Relaxed structures: Mo2Ge

In Mo2Ge, a fraction x of the Ge atoms was replaced by B. Every composition used one cell of 9 atoms with 3 of these sites, and the atoms and the lattice relaxed.

Mo2Ge (P-31m), relaxed in r2SCAN (our DFT code):
{"group": "P-31m", "cell": {"a": 5.799, "c": 5.739}, "sites": [["Ge", "1a", 0, 0, 0], ["Ge", "2d", "1/3", "2/3", 0.5], ["Mo", "6k", 0, 0.3978, 0.1743]]}

Mo2Ge (P-31m), relaxed in LDA (VASP) (doubtful: it relaxed to a cell whose proportions differ from the given one's by over 8%):
{"group": "P-31m", "cell": {"a": 5.56, "c": 6.004}, "sites": [["Ge", "1a", 0, 0, 0], ["Ge", "2d", "1/3", "2/3", 0.5], ["Mo", "6k", 0, 0.4021, 0.1719]]}

Mo2Ge (P-31m), relaxed in MS-PBEl (VASP) (doubtful: it relaxed to a cell whose proportions differ from the given one's by over 8%):
{"group": "P-31m", "cell": {"a": 5.595, "c": 6.08}, "sites": [["Ge", "1a", 0, 0, 0], ["Ge", "2d", "1/3", "2/3", 0.5], ["Mo", "6k", 0, 0.4016, 0.1721]]}

Mo2Ge (P-31m), relaxed in HSE06 (our DFT code):
{"group": "P-31m", "cell": {"a": 5.75, "c": 5.757}, "sites": [["Ge", "1a", 0, 0, 0], ["Ge", "2d", "1/3", "2/3", 0.5], ["Mo", "6k", 0, 0.3989, 0.1727]]}

Mo2Ge (P-31m), relaxed in HISS (our DFT code):
{"group": "P-31m", "cell": {"a": 5.771, "c": 5.651}, "sites": [["Ge", "1a", 0, 0, 0], ["Ge", "2d", "1/3", "2/3", 0.5], ["Mo", "6k", 0, 0.3974, 0.1736]]}

Mo6BGe2 (P-31m), relaxed in PBEsol (our DFT code):
{"group": "P-31m", "cell": {"a": 5.122, "c": 6.323}, "sites": [["B", "1a", 0, 0, 0], ["Ge", "2d", "1/3", "2/3", 0.5], ["Mo", "6k", 0, 0.3658, 0.1672]]}

Mo6BGe2 (P-31m), relaxed in LDA (VASP):
{"group": "P-31m", "cell": {"a": 5.098, "c": 6.297}, "sites": [["B", "1a", 0, 0, 0], ["Ge", "2d", "1/3", "2/3", 0.5], ["Mo", "6k", 0, 0.3662, 0.1669]]}

Mo6BGe2 (P-31m), relaxed in MS-PBEl (VASP):
{"group": "P-31m", "cell": {"a": 5.147, "c": 6.345}, "sites": [["B", "1a", 0, 0, 0], ["Ge", "2d", "1/3", "2/3", 0.5], ["Mo", "6k", 0, 0.3655, 0.1674]]}

Mo6BGe2 (P-31m), relaxed in HSE06 (our DFT code):
{"group": "P-31m", "cell": {"a": 5.263, "c": 6.166}, "sites": [["B", "1a", 0, 0, 0], ["Ge", "2d", "1/3", "2/3", 0.5], ["Mo", "6k", 0, 0.3737, 0.1601]]}

Mo6BGe2 (P-31m), relaxed in HISS (our DFT code):
{"group": "P-31m", "cell": {"a": 5.258, "c": 6.129}, "sites": [["B", "1a", 0, 0, 0], ["Ge", "2d", "1/3", "2/3", 0.5], ["Mo", "6k", 0, 0.3738, 0.1598]]}

Mo6B2Ge (P312), relaxed in PBEsol (our DFT code):
{"group": "P312", "cell": {"a": 5.529, "c": 4.984}, "sites": [["B", "1a", 0, 0, 0], ["B", "1f", "2/3", "1/3", 0.5], ["Ge", "1d", "1/3", "2/3", 0.5], ["Mo", "6l", 0.3697, 0.0273, 0.2009]]}

Mo6B2Ge (P312), relaxed in LDA (VASP):
{"group": "P312", "cell": {"a": 5.506, "c": 4.963}, "sites": [["B", "1a", 0, 0, 0], ["B", "1f", "2/3", "1/3", 0.5], ["Ge", "1d", "1/3", "2/3", 0.5], ["Mo", "6l", 0.3701, 0.0277, 0.2001]]}

Mo6B2Ge (P312), relaxed in MS-PBEl (VASP):
{"group": "P312", "cell": {"a": 5.562, "c": 4.995}, "sites": [["B", "1a", 0, 0, 0], ["B", "1f", "2/3", "1/3", 0.5], ["Ge", "1d", "1/3", "2/3", 0.5], ["Mo", "6l", 0.3699, 0.027, 0.2008]]}

Mo6B2Ge (P312), relaxed in HSE06 (our DFT code):
{"group": "P312", "cell": {"a": 5.577, "c": 4.943}, "sites": [["B", "1a", 0, 0, 0], ["B", "1f", "2/3", "1/3", 0.5], ["Ge", "1d", "1/3", "2/3", 0.5], ["Mo", "6l", 0.3732, 0.0258, 0.1965]]}

Mo6B2Ge (P312), relaxed in HISS (our DFT code):
{"group": "P312", "cell": {"a": 5.565, "c": 4.91}, "sites": [["B", "1a", 0, 0, 0], ["B", "1f", "2/3", "1/3", 0.5], ["Ge", "1d", "1/3", "2/3", 0.5], ["Mo", "6l", 0.3729, 0.0261, 0.1972]]}

Mo2B (P-31m), relaxed in LDA (VASP):
{"group": "P-31m", "cell": {"a": 5.265, "c": 4.743}, "sites": [["B", "1a", 0, 0, 0], ["B", "2d", "1/3", "2/3", 0.5], ["Mo", "6k", 0, 0.3442, 0.2378]]}

Mo2B (P-31m), relaxed in MS-PBEl (VASP):
{"group": "P-31m", "cell": {"a": 5.321, "c": 4.785}, "sites": [["B", "1a", 0, 0, 0], ["B", "2d", "1/3", "2/3", 0.5], ["Mo", "6k", 0, 0.3442, 0.2379]]}

Mo2B (P-31m), relaxed in HSE06 (our DFT code):
{"group": "P-31m", "cell": {"a": 5.303, "c": 4.742}, "sites": [["B", "1a", 0, 0, 0], ["B", "2d", "1/3", "2/3", 0.5], ["Mo", "6k", 0, 0.3457, 0.2365]]}

Mo2B (P-31m), relaxed in HISS (our DFT code):
{"group": "P-31m", "cell": {"a": 5.291, "c": 4.717}, "sites": [["B", "1a", 0, 0, 0], ["B", "2d", "1/3", "2/3", 0.5], ["Mo", "6k", 0, 0.3464, 0.236]]}
